Relaxed structures: Ir2InGa

In Ir2InGa, every Ir atom was replaced by Cu or Pt. Each began in the structure of Ir2InGa, and the atoms and the lattice relaxed within its symmetry.

Ir2InGa (P4/mmm), relaxed in PBEsol (our DFT code):
{"group": "P4/mmm", "cell": {"a": 2.984, "c": 6.803}, "sites": [["Ga", "1d", 0.5, 0.5, 0.5], ["In", "1c", 0.5, 0.5, 0], ["Ir", "2g", 0, 0, 0.2775]]}

Ir2InGa (P4/mmm), relaxed in optPBE-vdW (VASP):
{"group": "P4/mmm", "cell": {"a": 3.034, "c": 6.922}, "sites": [["Ga", "1d", 0.5, 0.5, 0.5], ["In", "1c", 0.5, 0.5, 0], ["Ir", "2g", 0, 0, 0.2778]]}

Ir2InGa (P4/mmm), relaxed in HSE12s (our DFT code):
{"group": "P4/mmm", "cell": {"a": 2.983, "c": 6.791}, "sites": [["Ga", "1d", 0.5, 0.5, 0.5], ["In", "1c", 0.5, 0.5, 0], ["Ir", "2g", 0, 0, 0.2774]]}

Cu2InGa (P4/mmm), unstable to distortion according to a learned potential, relaxed in PBEsol (our DFT code):
{"group": "P4/mmm", "cell": {"a": 3.172, "c": 6.014}, "sites": [["Cu", "2g", 0, 0, 0.2858], ["Ga", "1d", 0.5, 0.5, 0.5], ["In", "1c", 0.5, 0.5, 0]]}

Cu2InGa (P4/mmm), unstable to distortion according to a learned potential, relaxed in optPBE-vdW (VASP):
{"group": "P4/mmm", "cell": {"a": 3.283, "c": 6.138}, "sites": [["Cu", "2g", 0, 0, 0.2874], ["Ga", "1d", 0.5, 0.5, 0.5], ["In", "1c", 0.5, 0.5, 0]]}

Cu2InGa (P4/mmm), unstable to distortion according to a learned potential, relaxed in r2SCAN+SOC (our DFT code):
{"group": "P4/mmm", "cell": {"a": 3.188, "c": 6.024}, "sites": [["Cu", "2g", 0, 0, 0.286], ["Ga", "1d", 0.5, 0.5, 0.5], ["In", "1c", 0.5, 0.5, 0]]}

Cu2InGa (P4/mmm), unstable to distortion according to a learned potential, relaxed in HSE06 (our DFT code):
{"group": "P4/mmm", "cell": {"a": 3.17, "c": 6.315}, "sites": [["Cu", "2g", 0, 0, 0.2855], ["Ga", "1d", 0.5, 0.5, 0.5], ["In", "1c", 0.5, 0.5, 0]]}

Cu2InGa (P4/mmm), unstable to distortion according to a learned potential, relaxed in HSE12s (our DFT code):
{"group": "P4/mmm", "cell": {"a": 3.181, "c": 6.32}, "sites": [["Cu", "2g", 0, 0, 0.2841], ["Ga", "1d", 0.5, 0.5, 0.5], ["In", "1c", 0.5, 0.5, 0]]}

Pt2InGa (P4/mmm), relaxed in PBEsol (our DFT code):
{"group": "P4/mmm", "cell": {"a": 3.078, "c": 6.784}, "sites": [["Ga", "1d", 0.5, 0.5, 0.5], ["In", "1c", 0.5, 0.5, 0], ["Pt", "2g", 0, 0, 0.2818]]}

Pt2InGa (P4/mmm), relaxed in optPBE-vdW (VASP):
{"group": "P4/mmm", "cell": {"a": 3.144, "c": 6.901}, "sites": [["Ga", "1d", 0.5, 0.5, 0.5], ["In", "1c", 0.5, 0.5, 0], ["Pt", "2g", 0, 0, 0.2823]]}

Pt2InGa (P4/mmm), relaxed in r2SCAN+SOC (our DFT code):
{"group": "P4/mmm", "cell": {"a": 3.087, "c": 6.816}, "sites": [["Ga", "1d", 0.5, 0.5, 0.5], ["In", "1c", 0.5, 0.5, 0], ["Pt", "2g", 0, 0, 0.2829]]}

Pt2InGa (P4/mmm), relaxed in HSE06 (our DFT code):
{"group": "P4/mmm", "cell": {"a": 3.105, "c": 6.739}, "sites": [["Ga", "1d", 0.5, 0.5, 0.5], ["In", "1c", 0.5, 0.5, 0], ["Pt", "2g", 0, 0, 0.2816]]}

Pt2InGa (P4/mmm), relaxed in HSE12s (our DFT code):
{"group": "P4/mmm", "cell": {"a": 3.104, "c": 6.711}, "sites": [["Ga", "1d", 0.5, 0.5, 0.5], ["In", "1c", 0.5, 0.5, 0], ["Pt", "2g", 0, 0, 0.2811]]}

Cu2InGa (P4/mmm), held on the lattice of Ir2InGa, relaxed in r2SCAN (our DFT code):
{"group": "P4/mmm", "cell": {"a": 2.995, "c": 6.82}, "sites": [["Cu", "2g", 0, 0, 0.283], ["Ga", "1d", 0.5, 0.5, 0.5], ["In", "1c", 0.5, 0.5, 0]]}

Cu2InGa (P4/mmm), held on the lattice of Ir2InGa, relaxed in PBEsol (our DFT code):
{"group": "P4/mmm", "cell": {"a": 2.984, "c": 6.803}, "sites": [["Cu", "2g", 0, 0, 0.2819], ["Ga", "1d", 0.5, 0.5, 0.5], ["In", "1c", 0.5, 0.5, 0]]}

Cu2InGa (P4/mmm), held on the lattice of Ir2InGa, relaxed in optPBE-vdW (VASP):
{"group": "P4/mmm", "cell": {"a": 3.034, "c": 6.922}, "sites": [["Cu", "2g", 0, 0, 0.2817], ["Ga", "1d", 0.5, 0.5, 0.5], ["In", "1c", 0.5, 0.5, 0]]}

Cu2InGa (P4/mmm), held on the lattice of Ir2InGa, relaxed in r2SCAN+SOC (our DFT code):
{"group": "P4/mmm", "cell": {"a": 2.992, "c": 6.844}, "sites": [["Cu", "2g", 0, 0, 0.2829], ["Ga", "1d", 0.5, 0.5, 0.5], ["In", "1c", 0.5, 0.5, 0]]}

Cu2InGa (P4/mmm), held on the lattice of Ir2InGa, relaxed in HSE06 (our DFT code):
{"group": "P4/mmm", "cell": {"a": 2.99, "c": 6.808}, "sites": [["Cu", "2g", 0, 0, 0.2793], ["Ga", "1d", 0.5, 0.5, 0.5], ["In", "1c", 0.5, 0.5, 0]]}

Cu2InGa (P4/mmm), held on the lattice of Ir2InGa, relaxed in HSE12s (our DFT code):
{"group": "P4/mmm", "cell": {"a": 2.983, "c": 6.791}, "sites": [["Cu", "2g", 0, 0, 0.2779], ["Ga", "1d", 0.5, 0.5, 0.5], ["In", "1c", 0.5, 0.5, 0]]}
